Relaxed structures: MnB2SnO6

In MnB2SnO6, one B atom in 8 was replaced by Si, Ni or Ga. All runs used one cell of 40 atoms, in which the atoms and the lattice relaxed.

MnB2SnO6 (R-3), spin-polarized, relaxed in r2SCAN:
{"group": "R-3", "cell": {"a": 4.777, "c": 15.312}, "sites": [["B", "6c", 0, 0, 0.2452], ["Mn", "3a", 0, 0, 0], ["O", "18f", 0.012, 0.718, 0.2461], ["Sn", "3b", 0, 0, 0.5]]}

MnB2SnO6 (R-3), spin-polarized, relaxed in PBEsol:
{"group": "R-3", "cell": {"a": 4.775, "c": 15.242}, "sites": [["B", "6c", 0, 0, 0.2455], ["Mn", "3a", 0, 0, 0], ["O", "18f", 0.008, 0.2932, 0.2467], ["Sn", "3b", 0, 0, 0.5]]}

MnB2SnO6 (R-3), spin-polarized, relaxed in r2SCAN+rVV10:
{"group": "R-3", "cell": {"a": 4.769, "c": 15.211}, "sites": [["B", "6c", 0, 0, 0.2455], ["Mn", "3a", 0, 0, 0], ["O", "18f", 0.0114, 0.7173, 0.2464], ["Sn", "3b", 0, 0, 0.5]]}

MnB2SnO6 (R-3), spin-polarized, relaxed in HSE06:
{"group": "R-3", "cell": {"a": 4.773, "c": 15.398}, "sites": [["B", "6c", 0, 0, 0.2445], ["Mn", "3a", 0, 0, 0], ["O", "18f", 0.0139, 0.2944, 0.2456], ["Sn", "3b", 0, 0, 0.5]]}

MnB2SnO6 (R-3), spin-polarized, relaxed in HISS:
{"group": "R-3", "cell": {"a": 4.756, "c": 15.293}, "sites": [["B", "6c", 0, 0, 0.2446], ["Mn", "3a", 0, 0, 0], ["O", "18f", 0.0157, 0.7206, 0.2453], ["Sn", "3b", 0, 0, 0.5]]}

Si substituting for B in MnB2SnO6 (R-3), 1 in 8, spin-polarized, relaxed in r2SCAN:
{"group": "R3", "cell": {"a": 9.648, "c": 15.427}, "sites": [["B", "3a", 0, 0, 0.7514], ["B", "9b", 0.0005, 0.5018, 0.2492], ["B", "9b", 0.0139, 0.512, 0.7579], ["Mn", "3a", 0, 0, 0.9936], ["Mn", "9b", 0.0153, 0.5094, 0.997], ["O", "9b", 0.011, 0.6528, 0.7543], ["O", "9b", 0.021, 0.1677, 0.1045], ["O", "9b", 0.024, 0.8313, 0.5864], ["O", "9b", 0.0288, 0.3397, 0.5801], ["O", "9b", 0.1429, 0, 0.753], ["O", "9b", 0.1534, 0.452, 0.0811], ["O", "9b", 0.163, 0.1437, 0.2406], ["O", "9b", 0.1682, 0.6892, 0.5818], ["Si", "3a", 0, 0, 0.193], ["Sn", "3a", 0, 0, 0.5013], ["Sn", "9b", 0.0178, 0.5079, 0.5013]]}

Si substituting for B in MnB2SnO6 (R-3), 1 in 8, spin-polarized, relaxed in PBEsol:
{"group": "R3", "cell": {"a": 9.636, "c": 15.382}, "sites": [["B", "3a", 0, 0, 0.7511], ["B", "9b", 0.001, 0.5033, 0.2504], ["B", "9b", 0.0135, 0.5113, 0.7569], ["Mn", "3a", 0, 0, 0.9934], ["Mn", "9b", 0.0158, 0.51, 0.9967], ["O", "9b", 0.0077, 0.6513, 0.7544], ["O", "9b", 0.0201, 0.8266, 0.5891], ["O", "9b", 0.0211, 0.1669, 0.104], ["O", "9b", 0.0274, 0.3356, 0.5797], ["O", "9b", 0.1448, 0.0026, 0.7527], ["O", "9b", 0.1512, 0.4517, 0.0781], ["O", "9b", 0.1633, 0.1443, 0.2413], ["O", "9b", 0.1702, 0.6893, 0.5829], ["Si", "3a", 0, 0, 0.1918], ["Sn", "3a", 0, 0, 0.501], ["Sn", "9b", 0.0186, 0.5081, 0.5015]]}

Si substituting for B in MnB2SnO6 (R-3), 1 in 8, spin-polarized, relaxed in r2SCAN+rVV10:
{"group": "R3", "cell": {"a": 9.632, "c": 15.313}, "sites": [["B", "3a", 0, 0, 0.7506], ["B", "9b", 0.0008, 0.502, 0.2494], ["B", "9b", 0.0139, 0.5121, 0.7577], ["Mn", "3a", 0, 0, 0.9937], ["Mn", "9b", 0.0153, 0.5095, 0.997], ["O", "9b", 0.011, 0.6531, 0.7539], ["O", "9b", 0.0209, 0.1675, 0.1043], ["O", "9b", 0.0235, 0.8312, 0.5863], ["O", "9b", 0.0285, 0.3395, 0.5805], ["O", "9b", 0.1435, 0.0007, 0.7524], ["O", "9b", 0.1534, 0.4523, 0.0813], ["O", "9b", 0.1634, 0.1438, 0.2413], ["O", "9b", 0.1684, 0.6893, 0.5818], ["Si", "3a", 0, 0, 0.1934], ["Sn", "3a", 0, 0, 0.5008], ["Sn", "9b", 0.018, 0.5077, 0.5012]]}

Si substituting for B in MnB2SnO6 (R-3), 1 in 8, spin-polarized, relaxed in HSE06:
{"group": "R3", "cell": {"a": 9.64, "c": 15.526}, "sites": [["B", "3a", 0, 0, 0.7527], ["B", "9b", 0.0003, 0.5011, 0.2485], ["B", "9b", 0.0146, 0.5125, 0.7585], ["Mn", "3a", 0, 0, 0.9933], ["Mn", "9b", 0.016, 0.5098, 0.9969], ["O", "9b", 0.0015, 0.1434, 0.7541], ["O", "9b", 0.0121, 0.6533, 0.7546], ["O", "9b", 0.021, 0.1674, 0.105], ["O", "9b", 0.0253, 0.8328, 0.5857], ["O", "9b", 0.0293, 0.3409, 0.5795], ["O", "9b", 0.154, 0.4514, 0.0816], ["O", "9b", 0.1627, 0.1432, 0.2396], ["O", "9b", 0.1675, 0.6892, 0.5814], ["Si", "3a", 0, 0, 0.1915], ["Sn", "3a", 0, 0, 0.502], ["Sn", "9b", 0.0175, 0.5083, 0.5015]]}

Si substituting for B in MnB2SnO6 (R-3), 1 in 8, spin-polarized, relaxed in HISS:
{"group": "R3", "cell": {"a": 9.607, "c": 15.421}, "sites": [["B", "3a", 0, 0, 0.7524], ["B", "9b", 0.0003, 0.5011, 0.2483], ["B", "9b", 0.0152, 0.5127, 0.7586], ["Mn", "3a", 0, 0, 0.9931], ["Mn", "9b", 0.0158, 0.5097, 0.9972], ["O", "9b", 0.0028, 0.144, 0.7541], ["O", "9b", 0.0127, 0.6929, 0.0881], ["O", "9b", 0.0205, 0.167, 0.1054], ["O", "9b", 0.026, 0.8342, 0.5851], ["O", "9b", 0.0299, 0.3421, 0.5794], ["O", "9b", 0.1538, 0.4508, 0.0821], ["O", "9b", 0.1628, 0.1433, 0.2395], ["O", "9b", 0.1665, 0.6889, 0.5809], ["Si", "3a", 0, 0, 0.192], ["Sn", "3a", 0, 0, 0.5022], ["Sn", "9b", 0.017, 0.5079, 0.5015]]}

Ni substituting for B in MnB2SnO6 (R-3), 1 in 8, spin-polarized, relaxed in r2SCAN:
{"group": "R3", "cell": {"a": 9.589, "c": 15.151}, "sites": [["B", "3a", 0, 0, 0.7546], ["B", "9b", 0.1626, 0.3369, 0.5768], ["B", "9b", 0.1666, 0.8321, 0.0839], ["Mn", "3a", 0, 0, 0.9997], ["Mn", "9b", 0.1682, 0.8203, 0.3301], ["Ni", "3a", 0, 0, 0.3104], ["O", "9b", 0.0047, 0.6465, 0.7499], ["O", "9b", 0.0089, 0.1486, 0.752], ["O", "9b", 0.0098, 0.8306, 0.251], ["O", "9b", 0.02, 0.3378, 0.5787], ["O", "9b", 0.0212, 0.1958, 0.0854], ["O", "9b", 0.0341, 0.8459, 0.5782], ["O", "9b", 0.1703, 0.6933, 0.5761], ["O", "9b", 0.178, 0.4855, 0.0806], ["Sn", "3a", 0, 0, 0.5015], ["Sn", "9b", 0.1652, 0.8247, 0.8353]]}

Ni substituting for B in MnB2SnO6 (R-3), 1 in 8, spin-polarized, relaxed in PBEsol:
{"group": "R3", "cell": {"a": 9.578, "c": 15.089}, "sites": [["B", "3a", 0, 0, 0.7538], ["B", "9b", 0.1633, 0.3366, 0.5774], ["B", "9b", 0.1658, 0.8314, 0.0833], ["Mn", "3a", 0, 0, 0.9994], ["Mn", "9b", 0.1676, 0.8225, 0.3303], ["Ni", "3a", 0, 0, 0.3116], ["O", "9b", 0.0027, 0.6468, 0.7492], ["O", "9b", 0.0061, 0.148, 0.7513], ["O", "9b", 0.0108, 0.8322, 0.2513], ["O", "9b", 0.0188, 0.3352, 0.5792], ["O", "9b", 0.0222, 0.194, 0.0845], ["O", "9b", 0.0312, 0.8426, 0.5788], ["O", "9b", 0.1715, 0.6929, 0.5769], ["O", "9b", 0.1762, 0.4849, 0.0803], ["Sn", "3a", 0, 0, 0.5021], ["Sn", "9b", 0.166, 0.8256, 0.835]]}

Ni substituting for B in MnB2SnO6 (R-3), 1 in 8, spin-polarized, relaxed in r2SCAN+rVV10:
{"group": "R3", "cell": {"a": 9.569, "c": 15.064}, "sites": [["B", "3a", 0, 0, 0.7545], ["B", "9b", 0.1629, 0.3371, 0.5772], ["B", "9b", 0.1666, 0.832, 0.0836], ["Mn", "3a", 0, 0, 0.9997], ["Mn", "9b", 0.1687, 0.8211, 0.3303], ["Ni", "3a", 0, 0, 0.3107], ["O", "9b", 0.0042, 0.6465, 0.7496], ["O", "9b", 0.0088, 0.1489, 0.7519], ["O", "9b", 0.0111, 0.8315, 0.2504], ["O", "9b", 0.0198, 0.3377, 0.579], ["O", "9b", 0.021, 0.1954, 0.0849], ["O", "9b", 0.0337, 0.8456, 0.5786], ["O", "9b", 0.1704, 0.6929, 0.5762], ["O", "9b", 0.1774, 0.4855, 0.0807], ["Sn", "3a", 0, 0, 0.5019], ["Sn", "9b", 0.1654, 0.8246, 0.8352]]}

Ni substituting for B in MnB2SnO6 (R-3), 1 in 8, spin-polarized, relaxed in HSE06:
{"group": "R3", "cell": {"a": 9.585, "c": 15.216}, "sites": [["B", "3a", 0, 0, 0.7553], ["B", "9b", 0.1621, 0.3371, 0.5761], ["B", "9b", 0.1672, 0.8326, 0.0845], ["Mn", "3a", 0, 0, 0.9998], ["Mn", "9b", 0.1679, 0.8179, 0.3299], ["Ni", "3a", 0, 0, 0.3093], ["O", "9b", 0.0058, 0.6463, 0.7505], ["O", "9b", 0.0099, 0.8298, 0.251], ["O", "9b", 0.0102, 0.1489, 0.7525], ["O", "9b", 0.0205, 0.3391, 0.5781], ["O", "9b", 0.0205, 0.1966, 0.0862], ["O", "9b", 0.0356, 0.8477, 0.5776], ["O", "9b", 0.1696, 0.6934, 0.5755], ["O", "9b", 0.1788, 0.4858, 0.0808], ["Sn", "3a", 0, 0, 0.5009], ["Sn", "9b", 0.1647, 0.8243, 0.8355]]}

Ga substituting for B in MnB2SnO6 (R-3), 1 in 8, spin-polarized, relaxed in r2SCAN:
{"group": "R3", "cell": {"a": 9.646, "c": 15.245}, "sites": [["B", "3a", 0, 0, 0.7577], ["B", "9b", 0.1621, 0.3365, 0.5761], ["B", "9b", 0.1669, 0.8317, 0.0847], ["Ga", "3a", 0, 0, 0.2928], ["Mn", "3a", 0, 0, 0.0007], ["Mn", "9b", 0.1741, 0.8184, 0.3326], ["O", "9b", 0.0032, 0.8268, 0.2521], ["O", "9b", 0.0063, 0.6462, 0.7526], ["O", "9b", 0.0132, 0.1489, 0.7545], ["O", "9b", 0.0211, 0.1977, 0.0869], ["O", "9b", 0.0211, 0.339, 0.5772], ["O", "9b", 0.0356, 0.8477, 0.577], ["O", "9b", 0.1692, 0.6936, 0.5771], ["O", "9b", 0.1795, 0.0277, 0.4119], ["Sn", "3a", 0, 0, 0.5002], ["Sn", "9b", 0.1634, 0.827, 0.835]]}

Ga substituting for B in MnB2SnO6 (R-3), 1 in 8, spin-polarized, relaxed in PBEsol:
{"group": "R3", "cell": {"a": 9.64, "c": 15.186}, "sites": [["B", "3a", 0, 0, 0.7579], ["B", "9b", 0.1625, 0.3366, 0.577], ["B", "9b", 0.1665, 0.8311, 0.0846], ["Ga", "3a", 0, 0, 0.2955], ["Mn", "3a", 0, 0, 0.001], ["Mn", "9b", 0.1741, 0.8189, 0.333], ["O", "9b", 0.0042, 0.6462, 0.7525], ["O", "9b", 0.0054, 0.8273, 0.2531], ["O", "9b", 0.0107, 0.1484, 0.7545], ["O", "9b", 0.0196, 0.3366, 0.5779], ["O", "9b", 0.022, 0.1966, 0.0865], ["O", "9b", 0.0337, 0.8453, 0.5784], ["O", "9b", 0.1707, 0.6935, 0.5782], ["O", "9b", 0.1793, 0.0265, 0.4116], ["Sn", "3a", 0, 0, 0.5014], ["Sn", "9b", 0.164, 0.8271, 0.8355]]}

Ga substituting for B in MnB2SnO6 (R-3), 1 in 8, spin-polarized, relaxed in r2SCAN+rVV10:
{"group": "R3", "cell": {"a": 9.626, "c": 15.153}, "sites": [["B", "3a", 0, 0, 0.7583], ["B", "9b", 0.1624, 0.3367, 0.5769], ["B", "9b", 0.1669, 0.8315, 0.0847], ["Ga", "3a", 0, 0, 0.2948], ["Mn", "3a", 0, 0, 0.0013], ["Mn", "9b", 0.1747, 0.819, 0.3333], ["O", "9b", 0.0042, 0.8277, 0.2524], ["O", "9b", 0.0057, 0.6461, 0.7528], ["O", "9b", 0.0133, 0.1492, 0.755], ["O", "9b", 0.0208, 0.3386, 0.5778], ["O", "9b", 0.0211, 0.1977, 0.0868], ["O", "9b", 0.0351, 0.8472, 0.5779], ["O", "9b", 0.1693, 0.6932, 0.5779], ["O", "9b", 0.1789, 0.0271, 0.412], ["Sn", "3a", 0, 0, 0.5011], ["Sn", "9b", 0.1637, 0.8267, 0.8355]]}

Ga substituting for B in MnB2SnO6 (R-3), 1 in 8, spin-polarized, relaxed in HSE06:
{"group": "R3", "cell": {"a": 9.643, "c": 15.314}, "sites": [["B", "3a", 0, 0, 0.758], ["B", "9b", 0.1617, 0.3363, 0.5754], ["B", "9b", 0.167, 0.832, 0.0855], ["Ga", "3a", 0, 0, 0.2904], ["Mn", "3a", 0, 0, 0.0007], ["Mn", "9b", 0.1734, 0.8173, 0.3325], ["O", "9b", 0.0013, 0.8254, 0.2522], ["O", "9b", 0.0076, 0.6464, 0.7531], ["O", "9b", 0.0141, 0.1489, 0.7547], ["O", "9b", 0.0207, 0.1981, 0.0879], ["O", "9b", 0.0217, 0.3402, 0.5768], ["O", "9b", 0.0367, 0.8491, 0.5764], ["O", "9b", 0.1688, 0.6939, 0.5764], ["O", "9b", 0.1799, 0.0286, 0.4126], ["Sn", "3a", 0, 0, 0.4995], ["Sn", "9b", 0.1629, 0.8273, 0.835]]}

Ga substituting for B in MnB2SnO6 (R-3), 1 in 8, spin-polarized, relaxed in HISS:
{"group": "R3", "cell": {"a": 9.607, "c": 15.21}, "sites": [["B", "3a", 0, 0, 0.7586], ["B", "9b", 0.1618, 0.3363, 0.5759], ["B", "9b", 0.1672, 0.8321, 0.086], ["Ga", "3a", 0, 0, 0.2905], ["Mn", "3a", 0, 0, 0.0012], ["Mn", "9b", 0.1737, 0.8177, 0.3331], ["O", "9b", 0.0084, 0.6466, 0.7538], ["O", "9b", 0.0151, 0.1494, 0.7555], ["O", "9b", 0.0202, 0.1986, 0.0885], ["O", "9b", 0.0223, 0.3411, 0.5771], ["O", "9b", 0.0371, 0.8498, 0.5766], ["O", "9b", 0.1586, 0.6667, 0.9193], ["O", "9b", 0.1679, 0.6935, 0.5766], ["O", "9b", 0.1794, 0.0289, 0.4134], ["Sn", "3a", 0, 0, 0.5001], ["Sn", "9b", 0.1629, 0.8272, 0.8354]]}
